Relaxed structures: TiCrS4

Sheets with different numbers of (100) layers were taken from layered TiCrS4, stacked as in the bulk. Indices refer to the conventional cell of the ordered crystal (P2/m). On the hexagonal axes of the simpler crystal in which Ti and Cr aren't told apart, (100) is of the type {0001}. Each sheet stands free in vacuum, and its atoms and in-plane lattice relaxed.

A sheet of TiCrS4 (P2/m), 1 layer, spin-polarized, relaxed in rev-vdW-DF2 (VASP):
6
Lattice="5.6197 0 0 0 3.339 0 0 0 15.8721" pbc="T T F"
S 1.926 0 6.532
S 4.654 1.67 6.488
Ti 5.61 0 7.936
Cr 2.8 1.67 7.936
S 3.673 0 9.34
S 0.945 1.67 9.384

A sheet of TiCrS4 (P2/m), 2 layers, spin-polarized, relaxed in rev-vdW-DF2 (VASP):
12
Lattice="5.6354 0 0 0 3.3411 0 0 0 21.44" pbc="T T F"
S 1.934 0 6.505
S 4.654 1.671 6.454
Ti 5.628 0 7.886
Cr 2.802 1.671 7.93
S 3.689 0 9.309
S 0.939 1.671 9.343
S 1.906 0 12.131
S 4.656 1.671 12.097
Cr 2.792 1.671 13.51
Ti 5.602 0 13.554
S 3.661 0 14.935
S 0.941 1.671 14.986
